Tetragonal HgPbSSe from first principles

This crystal was built from CdZnSSe (P-4m2; itself made from CdZnSe2 by substitution) by replacing Zn by Mg, then replacing Cd by Hg, then replacing Mg by Pb.

Method
Our DFT code relaxed the cell in HSE06, with our DFT code's soft PAW datasets, plane waves to 420 eV, Gaussian smearing of 0.02 eV, and energies, forces and stresses corrected to twice the k-points along each axis by r2SCAN's change. A copy was also relaxed with r2SCAN (our DFT code) and the machine-learned potential MACE-MPA-0.

Computing times, on virtual CPUs of a shared Intel Xeon server
Method | k-points | One run
HSE06 (our DFT code) | 5×5×2 | 2.7 min on 2 CPUs
r2SCAN (our DFT code) | 6×6×2 | 2.5 min on 1 CPU
MN12-SX (VASP) | 3×3×1 | not given
MACE-MPA-0 | n/a | under 1 s on 1 CPU
One run is the wall time to compute the 8-atom cell from scratch, at fixed geometry with those k-points, plus any analysis of its bands, orbitals and charges, which differs between methods. Semilocal runs correct the energies, forces and stresses of HSE06 (our DFT code) for a coarse k-mesh, and a single run's time leaves them out.

A machine-learned potential finds that this structure, once disturbed, distorts and gains at least 58 meV per atom. Spin-orbit coupling is left out of the properties listed below, though the crystal holds Hg and Pb. The formation energy's elemental references include the S8 molecule. The HSE06 k-mesh is coarse, which can put its gap about 0.05 eV off.

Structure
The crystal is tetragonal (P-4m2). Its primitive cell in fractional coordinates:
a, b, c = 4.482, 4.482, 12.96 Å; α, β, γ = 90°, 90°, 90°
S 0 0.5 0.1355
S 0.5 0 0.8645
Pb 0.5 0.5 0
Pb 0.5 0.5 0.5
Se 0 0.5 0.6476
Se 0.5 0 0.3524
Hg 0 0 0.762
Hg 0 0 0.238

Stability
At 0 K, HSE06 finds it unstable, with imaginary vibration at the zone centre (down to 33i cm⁻¹).

Properties
Property | HSE06 | r2SCAN | MACE-MPA-0
Band gap (eV) | 0.98 | 0.55 | n/a
Formation energy (eV/atom) | −0.289 | −0.302 | −0.241
Volume per atom (Å³) | 32.55 | 32.51 | 33.83
Harmonic-mean electron mass (m_e) | n/a | 0.254 | n/a

In HSE06 the gap is indirect. vdW-DF3-opt2 typically makes a semiconductor's gap 1.2 eV too narrow. VdW-DF3-opt2 in the program Quantum ESPRESSO disagrees on the band gap, giving 0.20 eV. PBEsol in our DFT code disagrees on the band gap, giving 0.26 eV.